Relaxed structures: Ga3AlN2P2

In Ga3AlN2P2, one Al atom in 4 was replaced by Mg or Pb. All runs used one cell of 32 atoms, in which the atoms and the lattice relaxed.

Ga3AlN2P2 (P3m1), relaxed in PBEsol (VASP):
{"group": "P3m1", "cell": {"a": 3.493, "c": 11.489}, "sites": [["Al", "1a", 0, 0, 0.2489], ["Ga", "1a", 0, 0, 0.7487], ["Ga", "1c", "2/3", "1/3", 0.0378], ["Ga", "1c", "2/3", "1/3", 0.4609], ["N", "1a", 0, 0, 0.0849], ["N", "1c", "2/3", "1/3", 0.2898], ["P", "1a", 0, 0, 0.5463], ["P", "1c", "2/3", "1/3", 0.8327]]}

Ga3AlN2P2 (P3m1), relaxed in r2SCAN (VASP):
{"group": "P3m1", "cell": {"a": 3.499, "c": 11.513}, "sites": [["Al", "1a", 0, 0, 0.7518], ["Ga", "1a", 0, 0, 0.2511], ["Ga", "1c", "2/3", "1/3", 0.5388], ["Ga", "1c", "2/3", "1/3", 0.9623], ["N", "1a", 0, 0, 0.9147], ["N", "1c", "2/3", "1/3", 0.7101], ["P", "1a", 0, 0, 0.4537], ["P", "1c", "2/3", "1/3", 0.1675]]}

Mg substituting for Al in Ga3AlN2P2 (P3m1), 1 in 4, relaxed in PBEsol (VASP):
{"group": "P3m1", "cell": {"a": 6.957, "c": 11.613}, "sites": [["Al", "3d", 0.5058, 0.0117, 0.7512], ["Ga", "1a", 0, 0, 0.2573], ["Ga", "1b", "1/3", "2/3", 0.5446], ["Ga", "1b", "1/3", "2/3", 0.9557], ["Ga", "3d", 0.0018, 0.5009, 0.2524], ["Ga", "3d", 0.3282, 0.1641, 0.9603], ["Ga", "3d", 0.3405, 0.1703, 0.5427], ["Mg", "1a", 0, 0, 0.7463], ["N", "1a", 0, 0, 0.9235], ["N", "1b", "1/3", "2/3", 0.7111], ["N", "3d", 0.3579, 0.1789, 0.7074], ["N", "3d", 0.5002, 0.0003, 0.9151], ["P", "1a", 0, 0, 0.458], ["P", "1b", "1/3", "2/3", 0.1626], ["P", "3d", 0.0031, 0.5015, 0.4508], ["P", "3d", 0.3322, 0.1661, 0.1671]]}

Mg substituting for Al in Ga3AlN2P2 (P3m1), 1 in 4, relaxed in r2SCAN (VASP):
{"group": "P3m1", "cell": {"a": 6.98, "c": 11.606}, "sites": [["Al", "3d", 0.5063, 0.0126, 0.7516], ["Ga", "1a", 0, 0, 0.2567], ["Ga", "1b", "1/3", "2/3", 0.5438], ["Ga", "1b", "1/3", "2/3", 0.9561], ["Ga", "3d", 0.0015, 0.5008, 0.252], ["Ga", "3d", 0.3283, 0.1641, 0.9606], ["Ga", "3d", 0.3404, 0.1702, 0.5422], ["Mg", "1a", 0, 0, 0.7464], ["N", "1a", 0, 0, 0.9231], ["N", "1b", "1/3", "2/3", 0.7107], ["N", "3d", 0.3588, 0.1794, 0.7075], ["N", "3d", 0.5002, 0.0004, 0.9147], ["P", "1a", 0, 0, 0.4583], ["P", "1b", "1/3", "2/3", 0.1635], ["P", "3d", 0.0027, 0.5014, 0.4508], ["P", "3d", 0.3323, 0.1662, 0.1678]]}

Pb substituting for Al in Ga3AlN2P2 (P3m1), 1 in 4, spin-polarized, relaxed in PBEsol (VASP):
{"group": "P3m1", "cell": {"a": 7.096, "c": 11.571}, "sites": [["Al", "3d", 0.5073, 0.0147, 0.7518], ["Ga", "1a", 0, 0, 0.2582], ["Ga", "1b", "1/3", "2/3", 0.5442], ["Ga", "1b", "1/3", "2/3", 0.9563], ["Ga", "3d", 0.0046, 0.5023, 0.2492], ["Ga", "3d", 0.3366, 0.1683, 0.9687], ["Ga", "3d", 0.3473, 0.1736, 0.5337], ["N", "1a", 0, 0, 0.9346], ["N", "1b", "1/3", "2/3", 0.7129], ["N", "3d", 0.3838, 0.1919, 0.7017], ["N", "3d", 0.501, 0.002, 0.916], ["P", "1a", 0, 0, 0.4624], ["P", "1b", "1/3", "2/3", 0.1622], ["P", "3d", 0.0083, 0.5041, 0.4496], ["P", "3d", 0.3318, 0.1659, 0.1726], ["Pb", "1a", 0, 0, 0.7396]]}

Pb substituting for Al in Ga3AlN2P2 (P3m1), 1 in 4, spin-polarized, relaxed in r2SCAN (VASP):
{"group": "P3m1", "cell": {"a": 7.116, "c": 11.585}, "sites": [["Al", "3d", 0.5082, 0.0165, 0.752], ["Ga", "1a", 0, 0, 0.2568], ["Ga", "1b", "1/3", "2/3", 0.5432], ["Ga", "1b", "1/3", "2/3", 0.9568], ["Ga", "3d", 0.0045, 0.5023, 0.2492], ["Ga", "3d", 0.3366, 0.1683, 0.9693], ["Ga", "3d", 0.347, 0.1735, 0.5334], ["N", "1a", 0, 0, 0.9354], ["N", "1b", "1/3", "2/3", 0.7121], ["N", "3d", 0.3851, 0.1926, 0.7017], ["N", "3d", 0.5011, 0.0022, 0.9155], ["P", "1a", 0, 0, 0.4619], ["P", "1b", "1/3", "2/3", 0.1628], ["P", "3d", 0.0075, 0.5037, 0.4498], ["P", "3d", 0.3325, 0.1663, 0.1729], ["Pb", "1a", 0, 0, 0.7395]]}
